Relaxed structures: PtNi2Si3

One point defect at a time was put into PtNi2Si3: Si vacancy (site 1 of 3); Pt vacancy; Si-on-Pt antisite. The perfect cell has 24 atoms. Its lattice was held, and the atoms relaxed.

A neutral Si vacancy (site 1 of 3) in PtNi2Si3 (R3m), 24-atom cell, relaxed in r2SCAN:
{"group": "R3m", "cell": {"a": 7.412, "c": 20.541}, "sites": [["Ni", "3a", 0, 0, 0.0074], ["Ni", "3a", 0, 0, 0.497], ["Ni", "9b", 0.0106, 0.5053, 0.0135], ["Ni", "9b", 0.1723, 0.3446, 0.823], ["Pt", "3a", 0, 0, 0.6176], ["Pt", "9b", 0.1672, 0.3345, 0.945], ["Si", "3a", 0, 0, 0.1153], ["Si", "3a", 0, 0, 0.3871], ["Si", "9b", 0.0004, 0.5002, 0.8838], ["Si", "9b", 0.0027, 0.5013, 0.3758], ["Si", "9b", 0.1677, 0.3354, 0.4567]]}

A neutral Si vacancy (site 1 of 3) in PtNi2Si3 (R3m), 24-atom cell, relaxed in PBEsol:
{"group": "R3m", "cell": {"a": 7.414, "c": 20.412}, "sites": [["Ni", "3a", 0, 0, 0.0036], ["Ni", "3a", 0, 0, 0.4932], ["Ni", "9b", 0.0115, 0.5058, 0.0101], ["Ni", "9b", 0.1714, 0.3429, 0.8199], ["Pt", "3a", 0, 0, 0.8823], ["Pt", "9b", 0.0014, 0.5007, 0.8876], ["Si", "3a", 0, 0, 0.1148], ["Si", "3a", 0, 0, 0.3845], ["Si", "9b", 0.0029, 0.5015, 0.3759], ["Si", "9b", 0.1667, 0.3334, 0.9491], ["Si", "9b", 0.1677, 0.3354, 0.4587]]}

A neutral Pt vacancy in PtNi2Si3 (R3m), 24-atom cell, relaxed in r2SCAN:
{"group": "R3m", "cell": {"a": 7.412, "c": 20.541}, "sites": [["Ni", "3a", 0, 0, 0.5155], ["Ni", "3a", 0, 0, 0.9932], ["Ni", "9b", 0.0006, 0.5003, 0.9928], ["Ni", "9b", 0.1733, 0.3466, 0.8432], ["Pt", "9b", 0.0002, 0.5001, 0.1148], ["Si", "3a", 0, 0, 0.3815], ["Si", "3a", 0, 0, 0.625], ["Si", "3a", 0, 0, 0.8723], ["Si", "9b", 0.167, 0.3339, 0.7137], ["Si", "9b", 0.1671, 0.3341, 0.2139], ["Si", "9b", 0.1673, 0.3345, 0.9545]]}

A neutral Pt vacancy in PtNi2Si3 (R3m), 24-atom cell, relaxed in PBEsol:
{"group": "R3m", "cell": {"a": 7.414, "c": 20.412}, "sites": [["Ni", "3a", 0, 0, 0.0073], ["Ni", "3a", 0, 0, 0.4846], ["Ni", "9b", 0.0164, 0.5082, 0.491], ["Ni", "9b", 0.167, 0.334, 0.3402], ["Pt", "9b", 0.1668, 0.3336, 0.2178], ["Si", "3a", 0, 0, 0.1302], ["Si", "3a", 0, 0, 0.3744], ["Si", "3a", 0, 0, 0.6179], ["Si", "9b", 0.0013, 0.5007, 0.3789], ["Si", "9b", 0.0015, 0.5007, 0.1202], ["Si", "9b", 0.0021, 0.501, 0.6184]]}

A neutral Si-on-Pt antisite in PtNi2Si3 (R3m), 24-atom cell, relaxed in r2SCAN:
{"group": "R3m", "cell": {"a": 7.412, "c": 20.541}, "sites": [["Ni", "3a", 0, 0, 0.006], ["Ni", "3a", 0, 0, 0.5136], ["Ni", "9b", 0.1673, 0.3347, 0.3225], ["Ni", "9b", 0.1688, 0.3376, 0.8424], ["Pt", "9b", 0.0132, 0.5066, 0.1108], ["Si", "3a", 0, 0, 0.1234], ["Si", "3a", 0, 0, 0.3774], ["Si", "3a", 0, 0, 0.621], ["Si", "3a", 0, 0, 0.8816], ["Si", "9b", 0.006, 0.503, 0.6208], ["Si", "9b", 0.0113, 0.5057, 0.3844], ["Si", "9b", 0.1675, 0.335, 0.2113]]}

A neutral Si-on-Pt antisite in PtNi2Si3 (R3m), 24-atom cell, relaxed in PBEsol:
{"group": "R3m", "cell": {"a": 7.414, "c": 20.412}, "sites": [["Ni", "3a", 0, 0, 0.4867], ["Ni", "3a", 0, 0, 0.9933], ["Ni", "9b", 0.0007, 0.5004, 0.0109], ["Ni", "9b", 0.0045, 0.5022, 0.491], ["Pt", "9b", 0.1726, 0.3451, 0.2219], ["Si", "3a", 0, 0, 0.1207], ["Si", "3a", 0, 0, 0.3785], ["Si", "3a", 0, 0, 0.6217], ["Si", "3a", 0, 0, 0.8758], ["Si", "9b", 0.002, 0.501, 0.1229], ["Si", "9b", 0.1705, 0.341, 0.712], ["Si", "9b", 0.1727, 0.3454, 0.9491]]}
